Computed properties of Li2InGaSe2Te2 (Aem2)

Li2InGaSe2Te2 was built from Cu2InGaSe2Te2 (C2) by replacing Cu by Li, then rearranging the Li and In atoms into a pattern of space group Aem2.

HSE06: hybrid DFT (VASP), gave the structure
r2SCAN: meta-GGA DFT (VASP), relaxed for itself
PET-OMAD-S+D3(BJ): machine-learned potential, relaxed for itself

Computing times, on virtual CPUs of a shared Intel Xeon server
Method | k-points | One run
HSE06 (VASP) | 2×2×2 | 5.8 min on 16 CPUs
r2SCAN (VASP) | 4×4×3 | 5.5 min on 4 CPUs
PET-OMAD-S+D3(BJ) | n/a | under 1 s on 1 CPU
One run is the wall time to compute the 16-atom cell from scratch, at fixed geometry with those k-points, plus any analysis of its bands, orbitals and charges, which differs between methods. Semilocal runs correct the energies, forces and stresses of HSE06 (VASP) for a coarse k-mesh, and a single run's time leaves them out.

Spin-orbit coupling is left out of the properties listed below, though the crystal holds Te. The HSE06 k-mesh is coarse, which can put its gap about 0.05 eV off.

The crystal is orthorhombic (Aem2). Its primitive cell in extended XYZ format, in Å:
16
Lattice="4.3749 -5.8972 0.0869 4.3749 5.8972 0.0869 -0.1742 0 8.7673" pbc="T T T"
Li 4.375 -5.886 0.087
Li 2.149 -2.631 1.994
Li 6.427 -2.631 6.947
Li 4.375 0.011 0.087
In 4.288 -0.111 4.471
In 4.288 5.786 4.471
Ga 6.52 -2.827 2.275
Ga 2.056 -2.827 6.666
Se 4.185 4.429 2.282
Se 4.098 -1.468 6.653
Se 4.478 -1.468 2.288
Se 4.391 4.429 6.659
Te 6.476 1.669 4.45
Te 2.185 1.566 0.161
Te 6.39 1.566 8.78
Te 2.099 1.669 4.491

Band gap (eV): HSE06 gives 1.65, r2SCAN gives 1.23
Formation energy (eV/atom): HSE06 gives −0.845, r2SCAN gives −0.866, PET-OMAD-S+D3(BJ) gives −0.634
Volume per atom (Å³): HSE06 gives 28.28, r2SCAN gives 28.30, PET-OMAD-S+D3(BJ) gives 26.14
Bulk modulus (GPa): PET-OMAD-S+D3(BJ) gives 31

In HSE06 the gap is nearly direct in this ordered cell; the valence edge is mainly Te p.

At 0 K, PET-OMAD-S+D3(BJ) finds no imaginary vibration at the zone centre. In HSE06 another ordering, of space group C2, lies 39 meV/atom lower.